Relaxed structures: KNaEuNbO5

Films of KNaEuNbO5 with (100) faces were cut to different thicknesses. Each has the bulk's composition, and bare surfaces. The in-plane lattice was held at the bulk's, and all atoms relaxed.

The (100) surface of KNaEuNbO5 (P4/nmm), 5.6 Å film, spin-polarized, relaxed in PBEsol:
18
Lattice="5.6493 0 0 0 8.2203 0 0 0 18.4454" pbc="T T F"
O 1.446 5.673 6.914
O 4.203 5.673 6.914
Na 2.825 1.902 7.587
K 0 7.97 7.621
Eu 0 4.478 8.12
Nb 2.825 6.187 8.061
O 2.825 8.02 8.113
O 1.291 2.711 8.916
O 4.358 2.711 8.916
O 1.533 5.509 9.529
O 4.116 5.509 9.529
O 0 0.201 10.332
Eu 2.825 3.742 10.325
Nb 0 2.033 10.384
K 2.825 0.25 10.824
Na 0 6.318 10.859
O 1.378 2.548 11.531
O 4.271 2.548 11.531

The (100) surface of KNaEuNbO5 (P4/nmm), 8.5 Å film, spin-polarized, relaxed in PBEsol:
27
Lattice="5.6493 0 0 0 8.2203 0 0 0 21.27" pbc="T T F"
K 0 7.305 5.935
O 1.451 5.328 6.598
O 4.199 5.328 6.598
O 2.825 7.923 7.309
Nb 2.825 6.109 7.641
Na 2.825 1.797 8.075
Eu 0 4.458 8.095
O 1.551 5.737 9.17
O 4.099 5.737 9.17
O 1.315 2.906 9.312
O 4.334 2.906 9.312
O 0 0.473 10.635
Nb 0 2.267 10.635
Eu 2.825 4.312 10.635
Na 0 6.527 10.635
K 2.825 7.838 10.635
O 1.315 2.906 11.958
O 4.334 2.906 11.958
O 1.551 5.737 12.1
O 4.099 5.737 12.1
Na 2.825 1.797 13.195
Eu 0 4.458 13.175
Nb 2.825 6.109 13.629
O 2.825 7.923 13.961
O 1.451 5.328 14.672
O 4.199 5.328 14.672
K 0 7.305 15.335

The (100) surface of KNaEuNbO5 (P4/nmm), 11.3 Å film, spin-polarized, relaxed in PBEsol:
36
Lattice="5.6493 0 0 0 8.2203 0 0 0 24.0947" pbc="T T F"
K 0 7.233 6.028
O 1.454 5.241 6.638
O 4.195 5.241 6.638
O 2.825 7.82 7.388
Nb 2.825 6.003 7.702
Na 2.825 1.743 7.974
Eu 0 4.349 8.111
O 1.549 5.609 9.224
O 4.1 5.609 9.224
O 1.317 2.764 9.254
O 4.332 2.764 9.254
Nb 0 2.129 10.594
Eu 2.825 4.139 10.642
K 2.825 7.904 10.567
O 0 0.314 10.729
Na 0 6.318 10.729
O 1.304 2.744 11.884
O 4.346 2.744 11.884
O 1.521 5.476 12.211
O 4.128 5.476 12.211
Na 2.825 1.902 13.366
O 2.825 7.906 13.366
K 0 0.316 13.527
Eu 0 4.082 13.452
Nb 2.825 6.091 13.501
O 1.508 5.456 14.841
O 4.142 5.456 14.841
O 1.275 2.612 14.871
O 4.374 2.612 14.871
Eu 2.825 3.871 15.984
Na 0 6.478 16.121
Nb 0 2.218 16.393
O 0 0.4 16.707
O 1.37 2.98 17.456
O 4.279 2.98 17.456
K 2.825 0.987 18.067
